Relaxed structures: Sc3Mo4

Films of Sc3Mo4 with (100) faces were cut to different thicknesses. Each has the bulk's composition, and bare surfaces. The in-plane lattice was held at the bulk's, and all atoms relaxed.

Sc3Mo4 (I4/mmm), relaxed in PBEsol:
{"group": "I4/mmm", "cell": {"a": 3.174, "c": 25.163}, "sites": [["Mo", "4e", 0, 0, 0.1283], ["Mo", "4e", 0, 0, 0.4257], ["Sc", "2a", 0, 0, 0], ["Sc", "4e", 0, 0, 0.3017]]}

The (100) surface of Sc3Mo4 (I4/mmm), 4.8 Å film, relaxed in r2SCAN:
21
Lattice="25.4211 0 0 0 3.2079 0 0 0 16.1739" pbc="T T F"
Sc 12.711 1.604 6.3
Sc 5.493 1.604 6.394
Sc 19.928 1.604 6.394
Mo 9.741 1.604 6.708
Mo 15.68 1.604 6.708
Mo 2.302 1.604 6.972
Mo 23.119 1.604 6.972
Sc 0 0 8.087
Mo 4.091 0 8.087
Sc 7.855 0 8.087
Mo 11.128 0 8.087
Mo 14.294 0 8.087
Sc 17.566 0 8.087
Mo 21.33 0 8.087
Mo 2.302 1.604 9.202
Mo 23.119 1.604 9.202
Mo 9.741 1.604 9.466
Mo 15.68 1.604 9.466
Sc 5.493 1.604 9.78
Sc 19.928 1.604 9.78
Sc 12.711 1.604 9.874

The (100) surface of Sc3Mo4 (I4/mmm), 4.8 Å film, relaxed in PBEsol:
21
Lattice="25.1642 0 0 0 3.1735 0 0 0 16.1739" pbc="T T F"
Sc 12.582 1.587 6.298
Sc 5.451 1.587 6.424
Sc 19.713 1.587 6.424
Mo 9.643 1.587 6.707
Mo 15.521 1.587 6.707
Mo 2.265 1.587 6.973
Mo 22.899 1.587 6.973
Sc 0 0 8.087
Mo 4.054 0 8.087
Sc 7.794 0 8.087
Mo 11.031 0 8.087
Mo 14.133 0 8.087
Sc 17.37 0 8.087
Mo 21.11 0 8.087
Mo 2.265 1.587 9.201
Mo 22.899 1.587 9.201
Mo 9.643 1.587 9.467
Mo 15.521 1.587 9.467
Sc 5.451 1.587 9.75
Sc 19.713 1.587 9.75
Sc 12.582 1.587 9.876

The (100) surface of Sc3Mo4 (I4/mmm), 6.3 Å film, relaxed in r2SCAN:
28
Lattice="25.4211 0 0 0 3.2079 0 0 0 17.7609" pbc="T T F"
Sc 5.215 1.604 6.32
Sc 20.206 1.604 6.32
Mo 2.302 1.604 6.502
Sc 12.711 1.604 6.464
Mo 23.119 1.604 6.502
Mo 9.83 1.604 6.865
Mo 15.591 1.604 6.865
Sc 0 0 7.626
Mo 3.348 0 7.956
Sc 7.639 0 8.046
Sc 17.782 0 8.046
Mo 22.073 0 7.956
Mo 11.012 0 8.259
Mo 14.409 0 8.259
Mo 1.698 1.604 9.502
Mo 23.723 1.604 9.502
Sc 5.072 1.604 9.715
Sc 20.349 1.604 9.715
Mo 9.362 1.604 9.805
Mo 16.059 1.604 9.805
Sc 12.711 1.604 10.134
Mo 2.881 0 10.896
Mo 22.54 0 10.896
Sc 0 0 11.296
Mo 10.408 0 11.259
Mo 15.013 0 11.259
Sc 7.496 0 11.441
Sc 17.925 0 11.441

The (100) surface of Sc3Mo4 (I4/mmm), 6.3 Å film, relaxed in PBEsol:
28
Lattice="25.1642 0 0 0 3.1735 0 0 0 17.7609" pbc="T T F"
Sc 5.165 1.587 6.33
Sc 19.999 1.587 6.33
Mo 2.296 1.587 6.5
Sc 12.582 1.587 6.477
Mo 22.869 1.587 6.5
Mo 9.75 1.587 6.888
Mo 15.415 1.587 6.888
Sc 0 0 7.601
Mo 3.338 0 7.963
Mo 21.827 0 7.963
Sc 7.557 0 8.055
Sc 17.607 0 8.055
Mo 10.924 0 8.296
Mo 14.241 0 8.296
Mo 1.658 1.587 9.465
Mo 23.506 1.587 9.465
Sc 5.025 1.587 9.706
Sc 20.139 1.587 9.706
Mo 9.245 1.587 9.798
Mo 15.92 1.587 9.798
Sc 12.582 1.587 10.16
Mo 2.833 0 10.873
Mo 22.332 0 10.873
Sc 0 0 11.284
Mo 10.286 0 11.26
Mo 14.878 0 11.26
Sc 7.417 0 11.431
Sc 17.747 0 11.431

The (100) surface of Sc3Mo4 (I4/mmm), 7.9 Å film, relaxed in r2SCAN:
35
Lattice="25.4211 0 0 0 3.2079 0 0 0 19.3478" pbc="T T F"
Sc 12.711 1.604 6.319
Sc 5.087 1.604 6.405
Sc 20.334 1.604 6.405
Mo 9.694 1.604 6.677
Mo 15.727 1.604 6.677
Mo 2.127 1.604 6.784
Mo 23.294 1.604 6.784
Sc 0 0 8.031
Sc 7.697 0 7.966
Mo 10.933 0 8.042
Mo 14.488 0 8.042
Sc 17.724 0 7.966
Mo 3.426 0 8.097
Mo 21.995 0 8.097
Mo 1.928 1.604 9.674
Sc 5.272 1.604 9.674
Mo 9.461 1.604 9.674
Sc 12.711 1.604 9.674
Mo 15.96 1.604 9.674
Sc 20.149 1.604 9.674
Mo 23.493 1.604 9.674
Sc 0 0 11.317
Mo 3.426 0 11.251
Mo 10.933 0 11.305
Mo 14.488 0 11.305
Mo 21.995 0 11.251
Sc 7.697 0 11.382
Sc 17.724 0 11.382
Mo 2.127 1.604 12.564
Mo 23.294 1.604 12.564
Mo 9.694 1.604 12.671
Mo 15.727 1.604 12.671
Sc 5.087 1.604 12.943
Sc 20.334 1.604 12.943
Sc 12.711 1.604 13.028

The (100) surface of Sc3Mo4 (I4/mmm), 7.9 Å film, relaxed in PBEsol:
35
Lattice="25.1642 0 0 0 3.1735 0 0 0 19.3478" pbc="T T F"
Sc 12.582 1.587 6.341
Sc 5.032 1.587 6.433
Sc 20.132 1.587 6.433
Mo 9.576 1.587 6.708
Mo 15.588 1.587 6.708
Mo 2.09 1.587 6.81
Mo 23.074 1.587 6.81
Sc 0 0 8.047
Sc 7.616 0 7.987
Sc 17.548 0 7.987
Mo 3.41 0 8.111
Mo 10.844 0 8.057
Mo 14.32 0 8.057
Mo 21.754 0 8.111
Mo 1.904 1.587 9.674
Sc 5.23 1.587 9.674
Mo 9.37 1.587 9.674
Sc 12.582 1.587 9.674
Mo 15.794 1.587 9.674
Sc 19.934 1.587 9.674
Mo 23.26 1.587 9.674
Mo 3.41 0 11.237
Mo 21.754 0 11.237
Sc 0 0 11.301
Mo 10.844 0 11.291
Mo 14.32 0 11.291
Sc 7.616 0 11.361
Sc 17.548 0 11.361
Mo 2.09 1.587 12.537
Mo 23.074 1.587 12.537
Mo 9.576 1.587 12.64
Mo 15.588 1.587 12.64
Sc 5.032 1.587 12.915
Sc 20.132 1.587 12.915
Sc 12.582 1.587 13.007
